Relaxed structures from a DFT study of N on Se's site in CdSe (P63mc)

They can include metastable forms and reference structures, such as a clean host or a free molecule. Learned potentials proposed many of the starting structures, and made any amorphous part.

A periodic cell (Cd24NSe23, atomic moments summing to 0.7 μB), relaxed in r2SCAN+rVV10:
48
Lattice="8.6326 0 -7.0431 -4.3163 7.476 -7.0431 4.3163 7.476 7.0431" pbc="T T T"
Se 2.13 8.717 -8.005
Se 4.263 4.959 -7.906
Se 6.377 8.744 -7.906
Cd 2.123 6.247 -7.046
Cd 6.426 6.214 -7.04
Cd 4.192 10.018 -7.006
Cd 8.579 9.966 -7.034
Cd 8.597 2.486 -6.632
N 8.329 2.687 -4.497
Se 0.002 10.039 -4.457
Se -2.195 6.209 -4.403
Se 6.489 6.215 -4.395
Se 2.121 6.257 -4.391
Se 4.33 10.012 -4.371
Se 8.641 9.971 -4.385
Se 6.483 13.816 -4.405
Se 4.365 2.478 -4.346
Cd 8.574 4.667 -3.659
Cd 6.772 1.429 -3.641
Cd 2.156 1.286 -3.473
Cd -0.008 4.962 -3.468
Cd 4.301 4.998 -3.545
Cd 6.49 8.71 -3.511
Cd 10.784 8.695 -3.453
Cd 2.158 8.757 -3.522
Cd 4.343 12.536 -3.519
Cd 8.56 12.465 -3.507
Cd -1.901 8.599 -3.436
Se 8.58 4.973 -0.968
Se 4.263 4.993 -0.884
Se 2.092 8.701 -0.873
Se 6.429 8.727 -0.863
Se -0.052 12.459 -0.872
Se 4.278 12.46 -0.871
Se 2.026 1.287 -0.805
Se -0.057 4.915 -0.818
Se 10.81 8.754 -0.803
Cd 4.274 2.468 -0.093
Cd 2.089 6.202 0.037
Cd 6.443 6.216 -0.022
Cd 10.71 6.226 -0.019
Cd 8.602 9.935 0.05
Cd 4.25 9.957 0.001
Cd 2.117 13.714 -0.029
Se 6.47 6.271 2.643
Se 2.062 6.194 2.688
Se 4.291 9.959 2.652
Cd 4.292 5.06 3.522

A periodic cell (Cd24NSe23, atomic moments summing to 0.7 μB), relaxed in r2SCAN+rVV10:
48
Lattice="8.6326 0 -7.0431 -4.3163 7.476 -7.0431 4.3163 7.476 7.0431" pbc="T T T"
Cd 6.181 8.842 -10.746
Se 2.132 8.73 -8.006
Se 6.435 8.725 -8.042
Se 4.276 4.958 -7.946
Cd 6.445 6.237 -7.154
Cd 2.133 6.243 -7.083
Cd -0.026 9.941 -7.055
Cd 8.565 9.953 -7.066
Cd -2.17 6.224 -7.014
Cd 4.291 9.873 -7.04
Cd 8.609 2.467 -6.668
N 8.638 2.097 -4.536
Se 6.427 6.275 -4.469
Se 4.419 2.477 -4.37
Se -2.143 6.255 -4.366
Se 2.152 6.253 -4.415
Se -0.095 9.956 -4.402
Se 4.277 10.013 -4.4
Se 8.65 9.951 -4.409
Se 6.501 13.791 -4.391
Cd 6.793 1.423 -3.633
Cd 8.632 12.46 -3.569
Cd 2.227 1.284 -3.462
Cd 0.016 4.994 -3.473
Cd 4.299 4.974 -3.534
Cd 2.098 8.747 -3.537
Cd 6.445 8.777 -3.534
Cd 0.051 12.426 -3.498
Cd 4.347 12.524 -3.533
Cd 8.636 5.472 -3.389
Se 4.286 4.975 -0.886
Se 2.113 8.718 -0.886
Se 6.457 8.722 -0.886
Se 4.291 12.45 -0.887
Se -0.027 12.461 -0.861
Se 2.086 1.256 -0.822
Se -0.034 4.875 -0.807
Se 8.598 4.953 -0.85
Se 10.816 8.747 -0.841
Cd 2.101 6.214 -0.051
Cd 6.424 6.235 0.009
Cd 10.759 6.246 0.012
Cd 4.283 9.954 -0.009
Cd 8.627 9.95 0.026
Se 2.232 6.261 2.618
Se 4.378 9.994 2.638
Se 6.478 6.271 2.654
Cd 2.228 8.772 3.553

A periodic cell (Cd24NSe23, charge +2, atomic moments summing to 0.6 μB), relaxed in r2SCAN+rVV10:
48
Lattice="8.6326 0 -7.0431 -4.3163 7.476 -7.0431 4.3163 7.476 7.0431" pbc="T T T"
Cd 4.347 4.993 -10.548
Cd 2.543 8.881 -10.466
N 4.731 9.75 -10.463
Se 5.559 9.089 -8.944
Se 4.211 4.987 -7.907
Se 2.063 8.722 -7.869
Cd 4.266 2.501 -6.965
Cd 2.069 6.266 -6.973
Cd 4.105 10.137 -6.926
Cd 6.462 13.702 -6.911
Cd 6.403 5.646 -6.778
Cd -2.297 8.774 -4.668
Se -2.178 6.161 -4.554
Se 2.241 6.237 -4.356
Se 0.022 9.976 -4.387
Se 4.402 9.957 -4.352
Se 4.567 2.489 -4.33
Se 6.685 6.077 -4.265
Se 8.656 9.941 -4.339
Se 6.582 13.859 -4.303
Cd 0.019 5.039 -3.669
Cd 2.371 1.279 -3.468
Cd 4.393 4.989 -3.491
Cd 6.517 8.623 -3.496
Cd 10.779 8.569 -3.524
Cd 2.191 8.739 -3.539
Cd 4.454 12.482 -3.508
Cd 8.725 4.537 -3.308
Se -0.028 5.1 -0.974
Se -0.142 12.427 -0.97
Se 4.293 5.084 -0.858
Se 2.189 8.675 -0.875
Se 10.711 8.69 -0.859
Se 6.464 8.758 -0.857
Se 4.324 12.396 -0.865
Cd -0.028 2.518 -0.846
Se 2.204 1.236 -0.711
Se 8.558 5.132 -0.742
Cd 2.09 13.554 -0.165
Cd 4.386 2.648 0.026
Cd 2.13 6.21 0.091
Cd 6.395 6.33 0.121
Cd 4.326 9.934 0.098
Cd 0.418 10.204 0.174
Se 2.045 6.061 2.698
Se 6.553 6.254 2.757
Se 4.381 9.901 2.785
Cd 4.338 5.013 3.413

A periodic cell (Cd24NSe23, charge +3), relaxed in HSE06:
48
Lattice="8.6326 0 -7.0431 -4.3163 7.476 -7.0431 4.3163 7.476 7.0431" pbc="T T T"
Cd 4.399 5.01 -10.575
N 4.353 9.72 -10.408
Se 4.403 8.842 -8.768
Se 2.091 8.597 -8.162
Se 4.319 5.021 -7.947
Cd 2.141 6.158 -7.01
Cd 6.568 13.69 -6.947
Cd 6.517 5.571 -6.792
Cd 4.229 10.519 -6.696
Se 4.436 2.572 -4.505
Se 2.23 6.242 -4.404
Se -2.134 6.281 -4.435
Se 6.68 6.059 -4.291
Se 4.336 9.928 -4.257
Se 8.714 9.944 -4.294
Se -0.038 9.982 -4.347
Se 6.545 13.711 -4.345
Cd -2.38 8.855 -4.164
Cd 6.668 1.356 -4.037
Cd 0.051 5.005 -3.656
Cd 2.366 1.239 -3.571
Cd 6.549 8.611 -3.581
Cd 4.386 5.022 -3.512
Cd 2.104 8.681 -3.474
Cd 10.813 8.552 -3.439
Cd 4.389 12.473 -3.426
Cd 8.697 4.499 -3.338
Se 0.08 5.043 -0.973
Se 2.448 1.229 -0.868
Cd 0.199 2.476 -0.863
Se 4.344 5.083 -0.871
Se 6.48 8.782 -0.94
Se 0.012 12.455 -0.897
Se 8.625 5.266 -0.829
Se 2.22 8.641 -0.833
Se 10.886 8.73 -0.769
Se 4.319 12.397 -0.807
Cd 8.622 9.99 -0.105
Cd 2.173 13.679 -0.037
Cd 4.459 2.706 0.098
Cd 6.414 6.388 0.077
Cd 4.362 9.918 0.097
Cd 2.184 6.188 0.157
Cd 0.543 10.227 0.248
Se 6.546 6.216 2.693
Se 2.059 6.046 2.757
Se 4.368 9.886 2.774
Cd 4.357 5.04 3.489

A periodic cell (Cd24NSe23, charge +2, net moment 1 μB), relaxed in HSE06:
48
Lattice="8.6326 0 -7.0431 -4.3163 7.476 -7.0431 4.3163 7.476 7.0431" pbc="T T T"
Cd 4.292 5.049 -10.574
Cd 1.648 8.374 -10.413
Se 6.442 8.81 -8.004
Se 4.25 4.959 -7.939
Se 2.221 8.695 -7.935
Cd 6.36 6.312 -7.161
Cd 0.059 9.923 -7.066
Cd 4.298 2.496 -6.998
Cd 2.108 6.196 -7.048
Cd -2.222 6.268 -6.989
Cd 8.622 9.932 -7.02
Cd 4.349 9.972 -6.954
Cd 8.824 2.738 -6.719
N 9.655 3.355 -4.665
Se 6.443 6.254 -4.482
Se 6.398 13.608 -4.496
Se 4.249 2.515 -4.354
Se 2.182 6.199 -4.411
Se -2.298 6.502 -4.365
Se 0.215 9.819 -4.436
Se 8.683 9.983 -4.35
Se 4.362 9.944 -4.336
Cd -0.106 5.175 -3.672
Cd -2.179 9.104 -3.606
Cd 4.324 5.008 -3.484
Cd 6.539 8.73 -3.451
Cd 4.225 12.436 -3.497
Cd 2.051 1.342 -3.399
Cd 8.264 4.793 -3.429
Cd 2.293 8.609 -3.406
Cd 0.225 12.208 -3.434
Cd 10.867 9.423 -3.078
Se -0.207 4.968 -1.02
Se 4.314 4.956 -0.855
Se 8.551 4.974 -0.876
Se -0.023 12.434 -0.852
Se 4.231 12.477 -0.853
Se 2.127 1.308 -0.772
Se 2.146 8.635 -0.772
Se 6.479 8.717 -0.83
Se 10.944 8.848 -0.566
Cd 2.004 6.082 -0.29
Cd 10.753 6.241 -0.12
Cd 4.295 9.964 -0.033
Cd 6.407 6.253 0.073
Se 2.05 4.886 2.257
Se 4.313 10.089 2.623
Se 6.409 6.316 2.709

A periodic cell (Cd24NSe23, charge +1), relaxed in HSE06:
48
Lattice="8.6326 0 -7.0431 -4.3163 7.476 -7.0431 4.3163 7.476 7.0431" pbc="T T T"
Cd 4.311 5.06 -10.586
Cd 1.679 8.387 -10.417
Se 6.452 8.799 -8.036
Se 4.278 4.956 -7.946
Se 2.232 8.693 -7.936
Cd 6.41 6.306 -7.153
Cd 2.121 6.186 -7.064
Cd 4.331 2.475 -7.03
Cd -2.238 6.268 -7.008
Cd 0.06 9.929 -7.046
Cd 4.376 9.974 -6.964
Cd 8.886 2.781 -6.619
N 9.541 3.385 -4.578
Se 6.44 6.259 -4.476
Se 6.403 13.609 -4.502
Se 4.257 2.498 -4.38
Se 2.178 6.189 -4.431
Se -2.289 6.525 -4.379
Se 0.231 9.795 -4.43
Se 8.692 9.992 -4.37
Se 4.362 9.935 -4.333
Cd -0.113 5.188 -3.657
Cd -2.23 9.195 -3.676
Cd 0.079 12.24 -3.563
Cd 4.332 5.001 -3.52
Cd 6.551 8.722 -3.469
Cd 4.213 12.434 -3.516
Cd 2.055 1.336 -3.405
Cd 8.192 4.689 -3.383
Cd 2.299 8.586 -3.382
Cd 10.869 9.392 -3.09
Se -0.159 4.968 -1.019
Se 4.343 4.94 -0.897
Se -0.013 12.424 -0.911
Se 4.233 12.473 -0.866
Se 2.132 1.311 -0.787
Se 8.536 4.984 -0.825
Se 2.156 8.576 -0.75
Se 6.483 8.724 -0.839
Se 10.989 8.847 -0.573
Cd 10.768 6.229 -0.151
Cd 2.06 6.011 -0.107
Cd 0.001 9.929 -0.019
Cd 4.281 9.957 -0.043
Cd 6.393 6.256 0.086
Se 1.942 5.061 2.403
Se 4.316 10.094 2.617
Se 6.385 6.308 2.718

A periodic cell (Cd24NSe23, net moment 1 μB), relaxed in HSE06:
48
Lattice="8.6326 0 -7.0431 -4.3163 7.476 -7.0431 4.3163 7.476 7.0431" pbc="T T T"
Cd 6.211 8.908 -10.657
Cd 4.334 5.002 -10.595
Se 2.182 8.724 -7.953
Se 6.435 8.706 -7.964
Se 4.299 4.969 -7.933
Cd 2.151 6.245 -7.058
Cd 8.586 9.925 -7.066
Cd 4.286 2.506 -7.002
Cd 6.415 6.243 -7.017
Cd 4.317 9.942 -6.978
Cd 0.06 9.978 -7.017
Cd 6.465 13.624 -7.012
Se 4.448 2.485 -4.374
Se 2.186 6.25 -4.402
Se 6.574 6.178 -4.383
Se -2.17 6.332 -4.376
Se -0.059 9.95 -4.381
Se 8.645 9.972 -4.41
Se 6.523 13.811 -4.378
Se 4.346 9.978 -4.336
N 8.659 2.505 -3.921
Cd 6.809 1.426 -3.588
Cd 8.655 4.652 -3.581
Cd 4.362 4.998 -3.558
Cd 2.267 1.247 -3.541
Cd -0.005 5.056 -3.545
Cd 2.144 8.747 -3.509
Cd 6.517 8.684 -3.506
Cd 4.388 12.501 -3.508
Se 2.216 1.204 -0.862
Se 8.639 4.935 -0.899
Se -0.013 5.018 -0.865
Se 4.322 4.973 -0.896
Se 2.153 8.704 -0.852
Se 6.472 8.702 -0.85
Se 10.733 8.663 -0.88
Se -0.005 12.429 -0.89
Se 4.312 12.439 -0.852
Cd -0.008 2.462 -0.565
Cd 2.195 6.212 0.031
Cd 6.497 6.191 -0.013
Cd 4.31 9.945 0.04
Cd 2.135 13.64 0.039
Se 6.51 6.224 2.642
Se 2.119 6.151 2.664
Se 4.347 9.971 2.715
Cd 4.341 4.982 3.492
Cd 2.144 8.663 3.483

A periodic cell (Cd24NSe23, charge -1), relaxed in HSE06:
48
Lattice="8.6326 0 -7.0431 -4.3163 7.476 -7.0431 4.3163 7.476 7.0431" pbc="T T T"
Cd 6.117 8.951 -10.717
Cd 4.33 5.004 -10.605
Se 2.162 8.735 -8.011
Se 6.418 8.714 -8.006
Se 4.29 4.95 -7.934
Cd 6.451 6.232 -7.063
Cd 2.15 6.256 -7.077
Cd -0.009 9.928 -7.063
Cd 8.567 9.947 -7.074
Cd -2.175 6.232 -7.003
Cd 4.295 9.94 -6.996
Cd 8.621 2.485 -6.565
Se 4.42 2.469 -4.355
N 8.651 2.511 -4.39
Se 2.157 6.248 -4.408
Se 6.561 6.172 -4.404
Se -2.152 6.329 -4.353
Se -0.082 9.958 -4.402
Se 8.668 9.963 -4.406
Se 6.52 13.816 -4.406
Se 4.334 9.978 -4.349
Cd 6.88 1.475 -3.677
Cd 8.652 4.564 -3.668
Cd 4.347 4.996 -3.565
Cd 2.208 1.282 -3.467
Cd -0.007 5.009 -3.468
Cd 6.521 8.678 -3.533
Cd 10.824 8.693 -3.463
Cd 2.113 8.753 -3.526
Cd 4.384 12.517 -3.529
Se 8.618 4.923 -0.958
Se 4.29 4.971 -0.893
Se 2.121 8.692 -0.867
Se 6.463 8.703 -0.873
Se -0.009 12.453 -0.891
Se 4.297 12.452 -0.871
Se 2.069 1.27 -0.81
Se -0.029 4.891 -0.81
Se 10.85 8.743 -0.806
Cd 2.118 6.189 0.038
Cd 6.481 6.182 -0.032
Cd 10.74 6.205 -0.026
Cd 4.287 9.944 0.004
Cd 8.636 9.929 0.037
Se 6.506 6.261 2.637
Se 2.103 6.181 2.69
Se 4.336 9.98 2.66
Cd 4.336 4.991 3.479

A periodic cell (Cd24NSe23, net moment 1 μB), relaxed in HSE06:
48
Lattice="8.6326 0 -7.0431 -4.3163 7.476 -7.0431 4.3163 7.476 7.0431" pbc="T T T"
Cd 6.141 8.859 -10.724
Se 6.422 8.726 -8.018
Se 2.201 8.758 -7.962
Se 4.301 4.962 -7.938
Cd 2.16 6.244 -7.069
Cd 6.462 6.241 -7.091
Cd 8.582 9.936 -7.074
Cd -2.167 6.233 -7.026
Cd 4.34 9.963 -6.961
Cd 8.633 2.482 -6.651
Se 4.43 2.504 -4.368
N 8.702 2.493 -4.448
Se 6.511 6.185 -4.423
Se -2.156 6.284 -4.373
Se 2.126 6.254 -4.405
Se 8.656 9.944 -4.406
Se -0.113 9.952 -4.404
Se 6.557 13.869 -4.414
Se 4.325 10.005 -4.325
Cd 6.77 1.48 -3.56
Cd 8.54 4.619 -3.633
Cd 8.644 12.454 -3.555
Cd 2.214 1.274 -3.472
Cd -0.015 4.973 -3.472
Cd 4.305 5.026 -3.543
Cd 6.502 8.689 -3.516
Cd 10.808 8.658 -3.484
Cd 2.096 8.753 -3.516
Cd 0.019 12.451 -3.544
Cd 4.392 12.554 -3.526
Se 8.631 4.933 -0.947
Se 4.296 4.989 -0.882
Se 2.14 8.7 -0.862
Se 6.484 8.706 -0.862
Se 0.001 12.444 -0.884
Se 4.315 12.465 -0.877
Se 2.107 1.273 -0.817
Se -0.016 4.898 -0.809
Se 10.86 8.75 -0.816
Cd 4.317 2.482 -0.021
Cd 2.121 6.206 0.034
Cd 6.485 6.194 -0.025
Cd 10.773 6.22 -0.041
Cd 8.646 9.947 0.013
Cd 4.308 9.958 -0.002
Se 6.5 6.257 2.64
Se 2.073 6.108 2.692
Se 4.331 9.944 2.658

A periodic cell (Cd24NSe23, charge +3, net moment 2 μB), relaxed in HSE06:
48
Lattice="8.6326 0 -7.0431 -4.3163 7.476 -7.0431 4.3163 7.476 7.0431" pbc="T T T"
Cd 1.626 8.421 -10.329
Se 6.378 8.775 -8.208
Se 4.248 4.989 -7.866
Se 2.134 8.661 -7.843
Cd 6.354 6.368 -7.155
Cd 8.252 2.663 -7.139
Cd 8.486 9.904 -7.084
Cd 4.335 9.951 -7.102
Cd 6.381 13.674 -7.009
Cd 2.095 6.161 -6.92
Cd 0.316 10.202 -6.848
Se 6.402 6.321 -4.486
Se 4.289 9.985 -4.468
Se 4.365 2.603 -4.419
Se 8.558 9.937 -4.427
Se 6.516 13.686 -4.395
Se -2.172 6.115 -4.271
Se 2.137 6.277 -4.313
Se 0.089 10.094 -4.29
Cd -2.017 8.663 -3.827
Cd 10.744 8.766 -3.577
Cd 4.359 12.424 -3.559
Cd 4.315 5.091 -3.484
Cd 6.395 8.781 -3.474
Cd 0.059 5.035 -3.368
Cd 8.582 5.625 -3.354
Cd 2.205 8.754 -3.441
Cd 8.597 12.363 -3.432
Cd 0.04 12.564 -3.376
Se 4.273 5.031 -0.867
Se 8.54 4.993 -0.862
Se 10.677 8.667 -0.898
Se 4.312 12.457 -0.911
Se 6.393 8.725 -0.824
Se 2.093 8.752 -0.821
Se -0.096 12.44 -0.786
Se -0.04 5.086 -0.732
Se 2.268 1.142 -0.327
Cd 8.559 9.976 -0.054
Cd 4.238 9.993 0.014
Cd 6.409 6.246 0.06
Cd 2.172 6.294 0.06
Cd 2.132 13.241 0.213
N 1.341 1.704 1.049
Se 2.217 6.254 2.685
Se 6.506 6.261 2.71
Se 4.249 10.07 2.688
Cd 6.45 8.814 2.898

A periodic cell (Cd24NSe23, charge +3), relaxed in DD-RSH-CAM:
48
Lattice="8.6326 0 -7.0431 -4.3163 7.476 -7.0431 4.3163 7.476 7.0431" pbc="T T T"
Cd 4.398 5.009 -10.572
N 4.353 9.718 -10.414
Se 4.4 8.844 -8.781
Se 2.106 8.599 -8.169
Se 4.319 5.024 -7.946
Cd 2.141 6.16 -7.012
Cd 6.567 13.692 -6.947
Cd 6.518 5.585 -6.796
Cd 4.227 10.513 -6.699
Se 4.437 2.576 -4.506
Se 2.231 6.244 -4.405
Se -2.136 6.283 -4.434
Se 6.684 6.056 -4.29
Se 4.337 9.925 -4.257
Se 8.711 9.943 -4.293
Se -0.039 9.981 -4.344
Se 6.545 13.711 -4.342
Cd -2.383 8.857 -4.171
Cd 6.669 1.357 -4.04
Cd 0.051 5.008 -3.657
Cd 2.37 1.238 -3.568
Cd 6.548 8.608 -3.58
Cd 4.386 5.025 -3.511
Cd 2.105 8.682 -3.472
Cd 10.808 8.548 -3.435
Cd 4.39 12.47 -3.423
Cd 8.696 4.495 -3.335
Se 0.08 5.049 -0.975
Se 2.454 1.232 -0.862
Cd 0.202 2.479 -0.873
Se 4.344 5.082 -0.87
Se 6.477 8.783 -0.941
Se 0.009 12.452 -0.898
Se 8.624 5.266 -0.828
Se 2.22 8.64 -0.832
Se 10.888 8.734 -0.761
Se 4.318 12.394 -0.802
Cd 8.618 9.99 -0.107
Cd 2.172 13.68 -0.037
Cd 4.47 2.704 0.098
Cd 6.414 6.39 0.076
Cd 4.362 9.916 0.101
Cd 2.184 6.189 0.157
Cd 0.532 10.219 0.244
Se 6.548 6.214 2.693
Se 2.055 6.042 2.759
Se 4.366 9.883 2.783
Cd 4.356 5.039 3.49

A periodic cell (Cd24NSe23, charge +2, net moment 1 μB), relaxed in DD-RSH-CAM:
48
Lattice="8.6326 0 -7.0431 -4.3163 7.476 -7.0431 4.3163 7.476 7.0431" pbc="T T T"
Cd 4.276 5.031 -10.577
Cd 1.661 8.369 -10.416
Se 6.445 8.822 -8.003
Se 4.251 4.963 -7.94
Se 2.23 8.699 -7.934
Cd 6.357 6.322 -7.173
Cd 0.077 9.939 -7.062
Cd 4.294 2.505 -6.996
Cd 2.112 6.2 -7.043
Cd -2.227 6.276 -6.998
Cd 8.629 9.936 -7.016
Cd 4.349 9.981 -6.952
N 9.675 3.333 -4.688
Se 6.432 6.251 -4.493
Se 6.389 13.593 -4.494
Se 4.256 2.513 -4.354
Se 2.176 6.192 -4.406
Se -2.314 6.49 -4.367
Se 0.228 9.813 -4.431
Se 4.364 9.94 -4.335
Se 8.682 9.965 -4.349
Cd -0.12 5.171 -3.678
Cd -2.153 9.078 -3.603
Cd 4.321 5.004 -3.484
Cd 6.537 8.72 -3.454
Cd 4.213 12.428 -3.493
Cd 2.056 1.345 -3.396
Cd 8.305 4.872 -3.428
Cd 2.299 8.601 -3.402
Cd 0.195 12.214 -3.443
Cd 10.866 9.395 -3.082
Se -0.208 4.979 -1.023
Se 4.316 4.968 -0.855
Se 8.55 4.981 -0.871
Se -0.026 12.437 -0.852
Se 2.137 1.317 -0.765
Se 2.151 8.643 -0.764
Se 6.482 8.722 -0.831
Se 4.232 12.481 -0.847
Se 10.936 8.839 -0.564
Cd 2.005 6.091 -0.278
Cd 10.756 6.234 -0.114
Cd 4.304 9.97 -0.029
Cd 6.405 6.261 0.08
Cd 0.181 2.737 0.289
Se 2.014 4.861 2.26
Se 4.312 10.081 2.628
Se 6.398 6.316 2.717

A periodic cell (Cd24NSe23, charge +1), relaxed in DD-RSH-CAM:
48
Lattice="8.6326 0 -7.0431 -4.3163 7.476 -7.0431 4.3163 7.476 7.0431" pbc="T T T"
Cd 4.308 5.06 -10.589
Cd 1.688 8.389 -10.423
Se 6.451 8.801 -8.039
Se 4.278 4.954 -7.947
Se 2.235 8.696 -7.939
Cd 6.41 6.307 -7.157
Cd 2.122 6.188 -7.065
Cd 4.332 2.475 -7.028
Cd -2.239 6.27 -7.009
Cd 0.061 9.93 -7.044
Cd 4.376 9.975 -6.962
Cd 8.885 2.783 -6.618
N 9.534 3.38 -4.575
Se 6.441 6.259 -4.48
Se 6.401 13.607 -4.505
Se 4.26 2.499 -4.378
Se 2.178 6.189 -4.432
Se -2.294 6.531 -4.378
Se 0.233 9.796 -4.428
Se 8.696 9.99 -4.37
Se 4.363 9.933 -4.331
Cd -0.115 5.191 -3.66
Cd -2.228 9.198 -3.676
Cd 0.072 12.245 -3.565
Cd 4.331 5.002 -3.521
Cd 6.553 8.721 -3.47
Cd 4.212 12.433 -3.517
Cd 2.053 1.34 -3.405
Cd 8.193 4.689 -3.382
Cd 2.299 8.585 -3.38
Cd 10.871 9.379 -3.09
Se -0.159 4.966 -1.022
Se 4.342 4.941 -0.898
Se -0.012 12.424 -0.912
Se 4.233 12.475 -0.866
Se 2.131 1.313 -0.785
Se 8.537 4.985 -0.824
Se 6.484 8.723 -0.84
Se 2.156 8.576 -0.747
Se 10.993 8.846 -0.567
Cd 10.77 6.229 -0.152
Cd 2.059 6.011 -0.1
Cd 0.001 9.929 -0.018
Cd 4.282 9.958 -0.044
Cd 6.393 6.256 0.088
Se 1.935 5.049 2.404
Se 4.313 10.095 2.615
Se 6.384 6.311 2.721

A periodic cell (Cd24NSe23, net moment 1 μB), relaxed in DD-RSH-CAM:
48
Lattice="8.6326 0 -7.0431 -4.3163 7.476 -7.0431 4.3163 7.476 7.0431" pbc="T T T"
Cd 6.211 8.908 -10.66
Cd 4.334 5.002 -10.594
Se 2.183 8.725 -7.956
Se 6.433 8.706 -7.967
Se 4.299 4.969 -7.933
Cd 2.151 6.247 -7.059
Cd 8.585 9.924 -7.068
Cd 4.286 2.505 -7.003
Cd 6.415 6.245 -7.018
Cd 4.317 9.942 -6.978
Cd 0.061 9.978 -7.018
Cd 6.464 13.624 -7.013
Se 4.45 2.486 -4.374
Se 2.187 6.25 -4.402
Se 6.575 6.178 -4.383
Se -2.171 6.333 -4.376
Se -0.059 9.95 -4.381
Se 8.644 9.973 -4.411
Se 6.524 13.812 -4.378
Se 4.346 9.977 -4.335
N 8.659 2.504 -3.922
Cd 6.809 1.426 -3.59
Cd 8.655 4.652 -3.584
Cd 4.362 4.998 -3.558
Cd 2.27 1.246 -3.541
Cd -0.006 5.058 -3.545
Cd 2.143 8.748 -3.509
Cd 6.517 8.683 -3.506
Cd 4.388 12.502 -3.508
Se 2.217 1.204 -0.86
Se 8.639 4.933 -0.902
Se -0.014 5.018 -0.864
Se 4.321 4.973 -0.896
Se 2.153 8.705 -0.852
Se 10.733 8.663 -0.879
Se -0.005 12.429 -0.889
Se 4.313 12.438 -0.852
Se 6.471 8.702 -0.849
Cd -0.007 2.462 -0.56
Cd 2.194 6.213 0.031
Cd 6.498 6.191 -0.015
Cd 4.31 9.945 0.043
Cd 2.135 13.64 0.038
Se 6.51 6.224 2.642
Se 2.119 6.15 2.664
Se 4.347 9.971 2.722
Cd 4.341 4.981 3.493
Cd 2.142 8.661 3.483

A periodic cell (Cd24NSe23, charge -1), relaxed in DD-RSH-CAM:
48
Lattice="8.6326 0 -7.0431 -4.3163 7.476 -7.0431 4.3163 7.476 7.0431" pbc="T T T"
Cd 6.107 8.953 -10.721
Se 2.169 8.731 -8.01
Se 6.416 8.718 -8.005
Se 4.296 4.956 -7.931
Cd 6.461 6.235 -7.068
Cd 2.152 6.256 -7.076
Cd -0.001 9.93 -7.067
Cd 8.568 9.942 -7.077
Cd -2.176 6.241 -7.005
Cd 4.294 9.947 -6.998
Cd 8.622 2.482 -6.562
Se 4.415 2.471 -4.355
N 8.646 2.503 -4.392
Se 2.152 6.24 -4.406
Se 6.558 6.169 -4.406
Se -2.157 6.329 -4.354
Se -0.083 9.955 -4.404
Se 8.663 9.958 -4.407
Se 6.52 13.81 -4.406
Se 4.331 9.979 -4.347
Cd 6.877 1.475 -3.678
Cd 8.649 4.552 -3.676
Cd 4.344 4.996 -3.562
Cd 8.646 12.477 -3.56
Cd 2.208 1.282 -3.465
Cd -0.018 5.007 -3.468
Cd 2.108 8.747 -3.528
Cd 6.517 8.671 -3.531
Cd 10.821 8.692 -3.462
Cd 4.38 12.521 -3.529
Se 8.626 4.93 -0.96
Se 4.287 4.976 -0.889
Se 2.13 8.698 -0.868
Se 6.47 8.702 -0.87
Se -0.005 12.45 -0.887
Se 4.295 12.457 -0.87
Se 2.076 1.276 -0.809
Se -0.024 4.889 -0.812
Se 10.849 8.745 -0.805
Cd 2.115 6.196 0.037
Cd 6.485 6.18 -0.034
Cd 10.748 6.211 -0.027
Cd 4.296 9.949 0.004
Cd 8.639 9.935 0.037
Se 6.501 6.258 2.636
Se 2.103 6.182 2.691
Se 4.335 9.977 2.66
Cd 4.332 4.987 3.483

A periodic cell (Cd24NSe23, net moment 1 μB), relaxed in DD-RSH-CAM:
48
Lattice="8.6326 0 -7.0431 -4.3163 7.476 -7.0431 4.3163 7.476 7.0431" pbc="T T T"
Cd 6.168 8.85 -10.723
Se 6.422 8.727 -8.02
Se 2.202 8.758 -7.955
Se 4.298 4.96 -7.939
Cd 2.157 6.242 -7.07
Cd 6.46 6.241 -7.097
Cd 8.583 9.936 -7.074
Cd -2.167 6.227 -7.026
Cd 4.34 9.959 -6.953
Cd 8.644 2.483 -6.677
N 8.714 2.475 -4.46
Se 4.421 2.51 -4.369
Se 6.504 6.183 -4.428
Se -2.155 6.278 -4.373
Se 2.122 6.258 -4.407
Se 8.657 9.943 -4.406
Se -0.103 9.954 -4.404
Se 6.564 13.886 -4.412
Se 4.33 10.009 -4.319
Cd 8.524 4.632 -3.619
Cd 8.641 12.453 -3.555
Cd 2.213 1.274 -3.476
Cd 6.752 1.496 -3.549
Cd -0.014 4.971 -3.473
Cd 4.296 5.029 -3.542
Cd 6.504 8.688 -3.516
Cd 10.806 8.651 -3.483
Cd 2.1 8.757 -3.516
Cd 0.019 12.453 -3.544
Cd 4.401 12.563 -3.529
Se 8.629 4.927 -0.941
Se 4.295 4.989 -0.881
Se 2.14 8.699 -0.86
Se 6.482 8.705 -0.863
Se -0.001 12.443 -0.883
Se 4.314 12.463 -0.879
Se 2.112 1.266 -0.82
Se -0.015 4.902 -0.809
Se 10.86 8.751 -0.815
Cd 4.318 2.483 -0.02
Cd 2.123 6.208 0.038
Cd 6.483 6.195 -0.022
Cd 10.774 6.222 -0.041
Cd 8.646 9.946 0.011
Cd 4.307 9.957 0
Se 6.501 6.256 2.64
Se 2.063 6.097 2.697
Se 4.327 9.941 2.659
